Relaxed structures: BeHg3TeS3

In BeHg3TeS3, every Hg atom was replaced by Mg, Zn or Cd. Each began in the structure of BeHg3TeS3, and the atoms and the lattice relaxed within its symmetry.

BeHg3TeS3 (Amm2), relaxed in HSE06 (VASP):
{"group": "Amm2", "cell": {"a": 4.162, "b": 8.149, "c": 11.736}, "sites": [["Be", "2b", 0.5, 0, 0.0189], ["Hg", "2b", 0.5, 0, 0.4977], ["Hg", "4d", 0, 0.2452, 0.2415], ["S", "2a", 0, 0, 0.3785], ["S", "4e", 0.5, 0.2211, 0.1122], ["Te", "2a", 0, 0, 0.8976]]}

BeHg3TeS3 (Amm2), relaxed in BEEF-vdW (VASP):
{"group": "Amm2", "cell": {"a": 4.243, "b": 8.326, "c": 11.943}, "sites": [["Be", "2b", 0.5, 0, 0.021], ["Hg", "2b", 0.5, 0, 0.4964], ["Hg", "4d", 0, 0.2476, 0.2417], ["S", "2a", 0, 0, 0.3782], ["S", "4e", 0.5, 0.2174, 0.1107], ["Te", "2a", 0, 0, 0.8998]]}

BeHg3TeS3 (Amm2), relaxed in SCAN (VASP):
{"group": "Amm2", "cell": {"a": 4.157, "b": 8.156, "c": 11.604}, "sites": [["Be", "2b", 0.5, 0, 0.0204], ["Hg", "2b", 0.5, 0, 0.4956], ["Hg", "4d", 0, 0.2498, 0.2425], ["S", "2a", 0, 0, 0.3776], ["S", "4e", 0.5, 0.221, 0.1121], ["Te", "2a", 0, 0, 0.8972]]}

BeMg3TeS3 (Amm2), relaxed in PBEsol (VASP):
{"group": "Amm2", "cell": {"a": 4.01, "b": 7.927, "c": 11.345}, "sites": [["Be", "2b", 0.5, 0, 0.016], ["Mg", "2b", 0.5, 0, 0.5015], ["Mg", "4d", 0, 0.2295, 0.2402], ["S", "2a", 0, 0, 0.3804], ["S", "4e", 0.5, 0.2278, 0.1155], ["Te", "2a", 0, 0, 0.8906]]}

BeMg3TeS3 (Amm2), relaxed in r2SCAN (VASP):
{"group": "Amm2", "cell": {"a": 4.022, "b": 7.959, "c": 11.366}, "sites": [["Be", "2b", 0.5, 0, 0.0163], ["Mg", "2b", 0.5, 0, 0.5011], ["Mg", "4d", 0, 0.2293, 0.2404], ["S", "2a", 0, 0, 0.3799], ["S", "4e", 0.5, 0.2289, 0.1163], ["Te", "2a", 0, 0, 0.8894]]}

BeMg3TeS3 (Amm2), relaxed in BEEF-vdW (VASP):
{"group": "Amm2", "cell": {"a": 4.048, "b": 8.007, "c": 11.472}, "sites": [["Be", "2b", 0.5, 0, 0.0171], ["Mg", "2b", 0.5, 0, 0.5001], ["Mg", "4d", 0, 0.23, 0.2404], ["S", "2a", 0, 0, 0.3793], ["S", "4e", 0.5, 0.2288, 0.1161], ["Te", "2a", 0, 0, 0.8906]]}

BeZn3TeS3 (Amm2), relaxed in PBEsol (VASP):
{"group": "Amm2", "cell": {"a": 3.845, "b": 7.626, "c": 10.848}, "sites": [["Be", "2b", 0.5, 0, 0.0172], ["S", "2a", 0, 0, 0.3776], ["S", "4e", 0.5, 0.2359, 0.1187], ["Te", "2a", 0, 0, 0.8854], ["Zn", "2b", 0.5, 0, 0.4995], ["Zn", "4d", 0, 0.2339, 0.2414]]}

BeZn3TeS3 (Amm2), relaxed in r2SCAN (VASP):
{"group": "Amm2", "cell": {"a": 3.868, "b": 7.676, "c": 10.914}, "sites": [["Be", "2b", 0.5, 0, 0.0174], ["S", "2a", 0, 0, 0.3772], ["S", "4e", 0.5, 0.2359, 0.1189], ["Te", "2a", 0, 0, 0.8851], ["Zn", "2b", 0.5, 0, 0.499], ["Zn", "4d", 0, 0.2343, 0.2417]]}

BeZn3TeS3 (Amm2), relaxed in BEEF-vdW (VASP):
{"group": "Amm2", "cell": {"a": 3.918, "b": 7.771, "c": 11.077}, "sites": [["Be", "2b", 0.5, 0, 0.0177], ["S", "2a", 0, 0, 0.3772], ["S", "4e", 0.5, 0.2339, 0.1181], ["Te", "2a", 0, 0, 0.8867], ["Zn", "2b", 0.5, 0, 0.4985], ["Zn", "4d", 0, 0.235, 0.2419]]}

BeCd3TeS3 (Amm2), relaxed in PBEsol (VASP) (doubtful: two programs disagree under PBEsol):
{"group": "Amm2", "cell": {"a": 4.099, "b": 8.054, "c": 11.601}, "sites": [["Be", "2b", 0.5, 0, 0.0162], ["Cd", "2b", 0.5, 0, 0.5018], ["Cd", "4d", 0, 0.2382, 0.241], ["S", "2a", 0, 0, 0.3795], ["S", "4e", 0.5, 0.2226, 0.1126], ["Te", "2a", 0, 0, 0.8953]]}

BeCd3TeS3 (Amm2), relaxed in r2SCAN (VASP) (doubtful: two programs disagree under PBEsol):
{"group": "Amm2", "cell": {"a": 4.137, "b": 8.131, "c": 11.693}, "sites": [["Be", "2b", 0.5, 0, 0.0166], ["Cd", "2b", 0.5, 0, 0.5021], ["Cd", "4d", 0, 0.2377, 0.2411], ["S", "2a", 0, 0, 0.3799], ["S", "4e", 0.5, 0.2217, 0.1125], ["Te", "2a", 0, 0, 0.8943]]}

BeCd3TeS3 (Amm2), relaxed in BEEF-vdW (VASP):
{"group": "Amm2", "cell": {"a": 4.185, "b": 8.232, "c": 11.857}, "sites": [["Be", "2b", 0.5, 0, 0.0175], ["Cd", "2b", 0.5, 0, 0.5011], ["Cd", "4d", 0, 0.2388, 0.2413], ["S", "2a", 0, 0, 0.3793], ["S", "4e", 0.5, 0.2199, 0.1116], ["Te", "2a", 0, 0, 0.8961]]}

BeCd3TeS3 (Amm2), relaxed in SCAN (VASP):
{"group": "Amm2", "cell": {"a": 4.136, "b": 8.094, "c": 11.651}, "sites": [["Be", "2b", 0.5, 0, 0.0192], ["Cd", "2b", 0.5, 0, 0.4979], ["Cd", "4d", 0, 0.2427, 0.2412], ["S", "2a", 0, 0, 0.377], ["S", "4e", 0.5, 0.2241, 0.1131], ["Te", "2a", 0, 0, 0.8972]]}

BeCd3TeS3 (Amm2), held on the lattice of BeHg3TeS3, relaxed in HSE06 (VASP):
{"group": "Amm2", "cell": {"a": 4.162, "b": 8.15, "c": 11.735}, "sites": [["Be", "2b", 0.5, 0, 0.0172], ["Cd", "2b", 0.5, 0, 0.5004], ["Cd", "4d", 0, 0.238, 0.2411], ["S", "2a", 0, 0, 0.3794], ["S", "4e", 0.5, 0.2218, 0.1127], ["Te", "2a", 0, 0, 0.8955]]}

BeCd3TeS3 (Amm2), held on the lattice of BeHg3TeS3, relaxed in PBEsol (VASP):
{"group": "Amm2", "cell": {"a": 4.136, "b": 8.093, "c": 11.652}, "sites": [["Be", "2b", 0.5, 0, 0.0166], ["Cd", "2b", 0.5, 0, 0.501], ["Cd", "4d", 0, 0.2381, 0.2409], ["S", "2a", 0, 0, 0.3795], ["S", "4e", 0.5, 0.2227, 0.1129], ["Te", "2a", 0, 0, 0.8954]]}

BeCd3TeS3 (Amm2), held on the lattice of BeHg3TeS3, relaxed in r2SCAN (VASP):
{"group": "Amm2", "cell": {"a": 4.174, "b": 8.175, "c": 11.728}, "sites": [["Be", "2b", 0.5, 0, 0.0171], ["Cd", "2b", 0.5, 0, 0.5012], ["Cd", "4d", 0, 0.2376, 0.241], ["S", "2a", 0, 0, 0.3799], ["S", "4e", 0.5, 0.2217, 0.1128], ["Te", "2a", 0, 0, 0.8944]]}

BeCd3TeS3 (Amm2), held on the lattice of BeHg3TeS3, relaxed in BEEF-vdW (VASP):
{"group": "Amm2", "cell": {"a": 4.243, "b": 8.326, "c": 11.943}, "sites": [["Be", "2b", 0.5, 0, 0.0185], ["Cd", "2b", 0.5, 0, 0.5], ["Cd", "4d", 0, 0.2384, 0.2414], ["S", "2a", 0, 0, 0.3793], ["S", "4e", 0.5, 0.2195, 0.1118], ["Te", "2a", 0, 0, 0.8958]]}
